Relaxed structures: TiMoS4

In TiMoS4, a fraction x of the Mo atoms was replaced by W. Every composition used one cell of 12 atoms with 2 of these sites, and the atoms and the lattice relaxed.

TiMoS4 (Cm), relaxed in r2SCAN+D3(BJ) (VASP):
{"group": "Cm", "cell": {"a": 5.621, "b": 3.244, "c": 12.187, "beta": 98.85}, "sites": [["Mo", "2a", 0.0005, 0.5, 0.5005], ["S", "2a", 0.1241, 0.5, 0.8731], ["S", "2a", 0.1248, 0, 0.3737], ["S", "2a", 0.208, 0.5, 0.1247], ["S", "2a", 0.2095, 0, 0.6274], ["Ti", "2a", 0.4991, 0.5, 0.9986]]}

TiMoS4 (Cm), relaxed in rev-vdW-DF2 (VASP):
{"group": "Cm", "cell": {"a": 5.615, "b": 3.24, "c": 12.124, "beta": 98.89}, "sites": [["Mo", "2a", 0.0002, 0.5, 0.5004], ["S", "2a", 0.1239, 0.5, 0.8716], ["S", "2a", 0.124, 0, 0.3718], ["S", "2a", 0.2089, 0.5, 0.1265], ["S", "2a", 0.2099, 0, 0.6291], ["Ti", "2a", 0.4993, 0.5, 0.9986]]}

Ti2MoWS8 (Pm), relaxed in rev-vdW-DF2 (VASP):
{"group": "Pm", "cell": {"a": 5.615, "b": 3.24, "c": 12.162, "beta": 98.86}, "sites": [["Mo", "1a", 0.4987, 0, 0.4996], ["S", "1a", 0.2913, 0, 0.8738], ["S", "1a", 0.3761, 0, 0.128], ["S", "1a", 0.7907, 0, 0.371], ["S", "1a", 0.8764, 0, 0.6281], ["S", "1b", 0.2895, 0.5, 0.3709], ["S", "1b", 0.3754, 0.5, 0.6281], ["S", "1b", 0.7914, 0.5, 0.8739], ["S", "1b", 0.8761, 0.5, 0.1281], ["Ti", "1a", 0.0008, 0, 0.0014], ["Ti", "1b", 0.5008, 0.5, 0.0014], ["W", "1b", 0.0009, 0.5, 0.4996]]}

TiWS4 (Cm), relaxed in r2SCAN+D3(BJ) (VASP):
{"group": "Cm", "cell": {"a": 5.616, "b": 3.241, "c": 12.244, "beta": 98.8}, "sites": [["S", "2a", 0.1244, 0.5, 0.8737], ["S", "2a", 0.1248, 0, 0.3738], ["S", "2a", 0.2079, 0.5, 0.1242], ["S", "2a", 0.2094, 0, 0.6272], ["Ti", "2a", 0.4992, 0.5, 0.9987], ["W", "2a", 0.0004, 0.5, 0.5004]]}

TiWS4 (Cm), relaxed in rev-vdW-DF2 (VASP):
{"group": "Cm", "cell": {"a": 5.613, "b": 3.239, "c": 12.195, "beta": 98.83}, "sites": [["S", "2a", 0.124, 0, 0.3719], ["S", "2a", 0.124, 0.5, 0.8722], ["S", "2a", 0.2086, 0.5, 0.1258], ["S", "2a", 0.2099, 0, 0.6291], ["Ti", "2a", 0.4992, 0.5, 0.9986], ["W", "2a", 0.0002, 0.5, 0.5004]]}
